Relaxed structures: Mg3Y

In Mg3Y, every Y atom was replaced by Ca, Ga or La. Each began in the structure of Mg3Y, and the atoms and the lattice relaxed within its symmetry.

Mg3Y (Pm-3m), relaxed in PBEsol (VASP):
{"group": "Pm-3m", "cell": {"a": 4.627}, "sites": [["Mg", "3c", 0, 0.5, 0.5], ["Y", "1a", 0, 0, 0]]}

Mg3Y (Pm-3m), relaxed in LDA (GPAW):
{"group": "Pm-3m", "cell": {"a": 4.562}, "sites": [["Mg", "3c", 0, 0.5, 0.5], ["Y", "1a", 0, 0, 0]]}

Mg3Y (Pm-3m), relaxed in rMS-RPBEl (VASP):
{"group": "Pm-3m", "cell": {"a": 4.71}, "sites": [["Mg", "3c", 0, 0.5, 0.5], ["Y", "1a", 0, 0, 0]]}

Mg3Y (Pm-3m), relaxed in HSE06 (VASP):
{"group": "Pm-3m", "cell": {"a": 4.666}, "sites": [["Mg", "3c", 0, 0.5, 0.5], ["Y", "1a", 0, 0, 0]]}

Mg3Y (Pm-3m), relaxed in optB88-vdW (SIESTA):
{"group": "Pm-3m", "cell": {"a": 4.65}, "sites": [["Mg", "3c", 0, 0.5, 0.5], ["Y", "1a", 0, 0, 0]]}

Mg3Ca (Pm-3m), relaxed in PBEsol (VASP):
{"group": "Pm-3m", "cell": {"a": 4.727}, "sites": [["Ca", "1a", 0, 0, 0], ["Mg", "3c", 0, 0.5, 0.5]]}

Mg3Ca (Pm-3m), relaxed in LDA (GPAW):
{"group": "Pm-3m", "cell": {"a": 4.655}, "sites": [["Ca", "1a", 0, 0, 0], ["Mg", "3c", 0, 0.5, 0.5]]}

Mg3Ca (Pm-3m), relaxed in rMS-RPBEl (VASP):
{"group": "Pm-3m", "cell": {"a": 4.834}, "sites": [["Ca", "1a", 0, 0, 0], ["Mg", "3c", 0, 0.5, 0.5]]}

Mg3Ca (Pm-3m), relaxed in HSE06 (VASP):
{"group": "Pm-3m", "cell": {"a": 4.781}, "sites": [["Ca", "1a", 0, 0, 0], ["Mg", "3c", 0, 0.5, 0.5]]}

Mg3Ga (Pm-3m), relaxed in PBEsol (VASP):
{"group": "Pm-3m", "cell": {"a": 4.312}, "sites": [["Ga", "1a", 0, 0, 0], ["Mg", "3c", 0, 0.5, 0.5]]}

Mg3Ga (Pm-3m), relaxed in LDA (GPAW):
{"group": "Pm-3m", "cell": {"a": 4.257}, "sites": [["Ga", "1a", 0, 0, 0], ["Mg", "3c", 0, 0.5, 0.5]]}

Mg3Ga (Pm-3m), relaxed in rMS-RPBEl (VASP):
{"group": "Pm-3m", "cell": {"a": 4.39}, "sites": [["Ga", "1a", 0, 0, 0], ["Mg", "3c", 0, 0.5, 0.5]]}

Mg3Ga (Pm-3m), relaxed in HSE06 (VASP):
{"group": "Pm-3m", "cell": {"a": 4.339}, "sites": [["Ga", "1a", 0, 0, 0], ["Mg", "3c", 0, 0.5, 0.5]]}

Mg3Ga (Pm-3m), relaxed in optB88-vdW (SIESTA):
{"group": "Pm-3m", "cell": {"a": 4.368}, "sites": [["Ga", "1a", 0, 0, 0], ["Mg", "3c", 0, 0.5, 0.5]]}

Mg3La (Pm-3m), relaxed in PBEsol (VASP):
{"group": "Pm-3m", "cell": {"a": 4.775}, "sites": [["La", "1a", 0, 0, 0], ["Mg", "3c", 0, 0.5, 0.5]]}

Mg3La (Pm-3m), relaxed in LDA (GPAW):
{"group": "Pm-3m", "cell": {"a": 4.713}, "sites": [["La", "1a", 0, 0, 0], ["Mg", "3c", 0, 0.5, 0.5]]}

Mg3La (Pm-3m), relaxed in rMS-RPBEl (VASP):
{"group": "Pm-3m", "cell": {"a": 4.859}, "sites": [["La", "1a", 0, 0, 0], ["Mg", "3c", 0, 0.5, 0.5]]}

Mg3La (Pm-3m), relaxed in HSE06 (VASP):
{"group": "Pm-3m", "cell": {"a": 4.839}, "sites": [["La", "1a", 0, 0, 0], ["Mg", "3c", 0, 0.5, 0.5]]}

Mg3Ca (Pm-3m), held on the lattice of Mg3Y, relaxed in PBEsol (VASP):
{"group": "Pm-3m", "cell": {"a": 4.627}, "sites": [["Ca", "1a", 0, 0, 0], ["Mg", "3c", 0, 0.5, 0.5]]}

Mg3Ca (Pm-3m), held on the lattice of Mg3Y, relaxed in LDA (GPAW):
{"group": "Pm-3m", "cell": {"a": 4.562}, "sites": [["Ca", "1a", 0, 0, 0], ["Mg", "3c", 0, 0.5, 0.5]]}

Mg3Ca (Pm-3m), held on the lattice of Mg3Y, relaxed in rMS-RPBEl (VASP):
{"group": "Pm-3m", "cell": {"a": 4.71}, "sites": [["Ca", "1a", 0, 0, 0], ["Mg", "3c", 0, 0.5, 0.5]]}

Mg3Ca (Pm-3m), held on the lattice of Mg3Y, relaxed in HSE06 (VASP):
{"group": "Pm-3m", "cell": {"a": 4.666}, "sites": [["Ca", "1a", 0, 0, 0], ["Mg", "3c", 0, 0.5, 0.5]]}
